Relaxed structures: La5Sn3I

In La5Sn3I, one I atom in 4 was replaced by Se or Te. All runs used one cell of 36 atoms, in which the atoms and the lattice relaxed.

La5Sn3I (P63/mcm), relaxed in r2SCAN:
{"group": "P6_3/mcm", "cell": {"a": 9.795, "c": 7.154}, "sites": [["I", "2b", 0, 0, 0], ["La", "4d", "1/3", "2/3", 0], ["La", "6g", 0, 0.2769, 0.25], ["Sn", "6g", 0, 0.3844, 0.75]]}

La5Sn3I (P63/mcm), relaxed in PBEsol:
{"group": "P6_3/mcm", "cell": {"a": 9.665, "c": 6.952}, "sites": [["I", "2b", 0, 0, 0], ["La", "4d", "1/3", "2/3", 0], ["La", "6g", 0, 0.2769, 0.25], ["Sn", "6g", 0, 0.3835, 0.75]]}

La5Sn3I (P63/mcm), relaxed in HSE06:
{"group": "P6_3/mcm", "cell": {"a": 9.767, "c": 7.138}, "sites": [["I", "2b", 0, 0, 0], ["La", "4d", "1/3", "2/3", 0], ["La", "6g", 0, 0.2746, 0.25], ["Sn", "6g", 0, 0.385, 0.75]]}

Se substituting for I in La5Sn3I (P63/mcm), 1 in 4, relaxed in r2SCAN:
{"group": "P-31m", "cell": {"a": 9.751, "c": 14.366}, "sites": [["I", "1b", 0, 0, 0.5], ["I", "2e", 0, 0, 0.2499], ["La", "2c", "1/3", "2/3", 0], ["La", "2d", "1/3", "2/3", 0.5], ["La", "4h", "1/3", "2/3", 0.2478], ["La", "6k", 0, 0.2635, 0.1158], ["La", "6k", 0, 0.2762, 0.6254], ["Se", "1a", 0, 0, 0], ["Sn", "6k", 0, 0.3849, 0.3755], ["Sn", "6k", 0, 0.3892, 0.8751]]}

Se substituting for I in La5Sn3I (P63/mcm), 1 in 4, relaxed in PBEsol:
{"group": "P-31m", "cell": {"a": 9.632, "c": 13.939}, "sites": [["I", "1b", 0, 0, 0.5], ["I", "2e", 0, 0, 0.2499], ["La", "2c", "1/3", "2/3", 0], ["La", "2d", "1/3", "2/3", 0.5], ["La", "4h", "1/3", "2/3", 0.248], ["La", "6k", 0, 0.2641, 0.1166], ["La", "6k", 0, 0.2764, 0.6255], ["Se", "1a", 0, 0, 0], ["Sn", "6k", 0, 0.3839, 0.3747], ["Sn", "6k", 0, 0.3884, 0.8744]]}

Se substituting for I in La5Sn3I (P63/mcm), 1 in 4, relaxed in HSE06:
{"group": "P-31m", "cell": {"a": 9.724, "c": 14.326}, "sites": [["I", "1b", 0, 0, 0.5], ["I", "2e", 0, 0, 0.2503], ["La", "2c", "1/3", "2/3", 0], ["La", "2d", "1/3", "2/3", 0.5], ["La", "4h", "1/3", "2/3", 0.248], ["La", "6k", 0, 0.2618, 0.1164], ["La", "6k", 0, 0.2744, 0.6254], ["Se", "1a", 0, 0, 0], ["Sn", "6k", 0, 0.3855, 0.3757], ["Sn", "6k", 0, 0.3899, 0.8751]]}

Te substituting for I in La5Sn3I (P63/mcm), 1 in 4, relaxed in r2SCAN:
{"group": "P-31m", "cell": {"a": 9.782, "c": 14.394}, "sites": [["I", "1b", 0, 0, 0.5], ["I", "2e", 0, 0, 0.2516], ["La", "2c", "1/3", "2/3", 0], ["La", "2d", "1/3", "2/3", 0.5], ["La", "4h", "1/3", "2/3", 0.2496], ["La", "6k", 0, 0.27, 0.1222], ["La", "6k", 0, 0.2764, 0.6247], ["Sn", "6k", 0, 0.3847, 0.3755], ["Sn", "6k", 0, 0.3879, 0.8745], ["Te", "1a", 0, 0, 0]]}

Te substituting for I in La5Sn3I (P63/mcm), 1 in 4, relaxed in PBEsol:
{"group": "P-31m", "cell": {"a": 9.659, "c": 13.972}, "sites": [["I", "1b", 0, 0, 0.5], ["I", "2e", 0, 0, 0.2511], ["La", "2c", "1/3", "2/3", 0], ["La", "2d", "1/3", "2/3", 0.5], ["La", "4h", "1/3", "2/3", 0.2498], ["La", "6k", 0, 0.2713, 0.1227], ["La", "6k", 0, 0.2763, 0.6249], ["Sn", "6k", 0, 0.3838, 0.3753], ["Sn", "6k", 0, 0.3864, 0.8744], ["Te", "1a", 0, 0, 0]]}

Te substituting for I in La5Sn3I (P63/mcm), 1 in 4, relaxed in HSE06:
{"group": "P-31m", "cell": {"a": 9.757, "c": 14.355}, "sites": [["I", "1b", 0, 0, 0.5], ["I", "2e", 0, 0, 0.2517], ["La", "2c", "1/3", "2/3", 0], ["La", "2d", "1/3", "2/3", 0.5], ["La", "4h", "1/3", "2/3", 0.2497], ["La", "6k", 0, 0.2683, 0.1224], ["La", "6k", 0, 0.2744, 0.6247], ["Sn", "6k", 0, 0.3853, 0.3757], ["Sn", "6k", 0, 0.3884, 0.8745], ["Te", "1a", 0, 0, 0]]}
